Relaxed structures: CrPt3

Films of CrPt3 with (111) faces were cut to different thicknesses. Each has the bulk's composition, and bare surfaces. The in-plane lattice was held at the bulk's, and all atoms relaxed.

The (111) surface of CrPt3 (Pm-3m), 4.5 Å film, spin-polarized, relaxed in PBEsol:
8
Lattice="5.461 0 0 -2.7305 4.7294 0 0 0 15.2295" pbc="T T F"
Pt 0 1.595 6.473
Pt -1.349 3.932 6.473
Pt 1.349 3.932 6.473
Cr 2.731 1.576 6.672
Cr 0 3.153 8.557
Pt 1.382 0.798 8.757
Pt 4.08 0.798 8.757
Pt 2.731 3.134 8.757

The (111) surface of CrPt3 (Pm-3m), 4.5 Å film, spin-polarized, relaxed in r2SCAN (doubtful):
8
Lattice="5.5096 0 0 -2.7548 4.7714 0 0 0 15.2295" pbc="T T F"
Pt 0 1.615 6.483
Cr 2.755 1.59 6.493
Pt -1.356 3.964 6.483
Pt 1.356 3.964 6.483
Pt 1.398 0.807 8.746
Pt 4.111 0.807 8.746
Cr 0 3.181 8.737
Pt 2.755 3.157 8.746

The (111) surface of CrPt3 (Pm-3m), 6.7 Å film, spin-polarized, relaxed in PBEsol:
12
Lattice="5.461 0 0 -2.7305 4.7294 0 0 0 17.4589" pbc="T T F"
Pt 0 1.61 6.518
Cr 2.731 1.576 6.535
Pt -1.336 3.924 6.518
Pt 1.336 3.924 6.518
Pt 1.365 0.788 8.729
Pt 4.096 0.788 8.729
Cr 0 3.153 8.729
Pt 2.731 3.153 8.729
Cr 0 0 10.924
Pt -1.336 2.382 10.941
Pt 1.336 2.382 10.941
Pt 0 4.696 10.941

The (111) surface of CrPt3 (Pm-3m), 6.7 Å film, spin-polarized, relaxed in r2SCAN (doubtful):
12
Lattice="5.5096 0 0 -2.7548 4.7714 0 0 0 17.4589" pbc="T T F"
Cr 2.755 1.59 6.422
Pt 0 1.618 6.487
Pt -1.354 3.963 6.487
Pt 1.354 3.963 6.487
Pt 1.377 0.795 8.729
Pt 4.132 0.795 8.729
Cr 0 3.181 8.729
Pt 2.755 3.181 8.729
Cr 0 0 11.037
Pt -1.354 2.399 10.972
Pt 1.354 2.399 10.972
Pt 0 4.744 10.972

The (111) surface of CrPt3 (Pm-3m), 8.9 Å film, spin-polarized, relaxed in PBEsol:
16
Lattice="5.461 0 0 -2.7305 4.7294 0 0 0 19.6884" pbc="T T F"
Pt 0 1.607 6.52
Cr 2.731 1.576 6.536
Pt -1.339 3.926 6.52
Pt 1.339 3.926 6.52
Cr 0 3.153 8.669
Pt 1.36 0.785 8.751
Pt 4.101 0.785 8.751
Pt 2.731 3.159 8.751
Pt -1.36 2.368 10.938
Pt 1.36 2.368 10.938
Pt 0 4.724 10.938
Cr 0 0 11.019
Pt 0 1.546 13.168
Cr 2.731 1.576 13.153
Pt -1.391 3.956 13.168
Pt 1.391 3.956 13.168

The (111) surface of CrPt3 (Pm-3m), 8.9 Å film, spin-polarized, relaxed in r2SCAN (doubtful):
16
Lattice="5.5096 0 0 -2.7548 4.7714 0 0 0 19.6884" pbc="T T F"
Cr 2.755 1.59 6.443
Pt 0 1.612 6.49
Pt -1.359 3.966 6.49
Pt 1.359 3.966 6.49
Pt 1.374 0.793 8.74
Pt 4.135 0.793 8.74
Cr 0 3.181 8.682
Pt 2.755 3.185 8.74
Pt -1.374 2.388 10.949
Pt 1.374 2.388 10.949
Pt 0 4.768 10.949
Cr 0 0 11.006
Pt 0 1.569 13.198
Cr 2.755 1.59 13.245
Pt -1.396 3.987 13.198
Pt 1.396 3.987 13.198
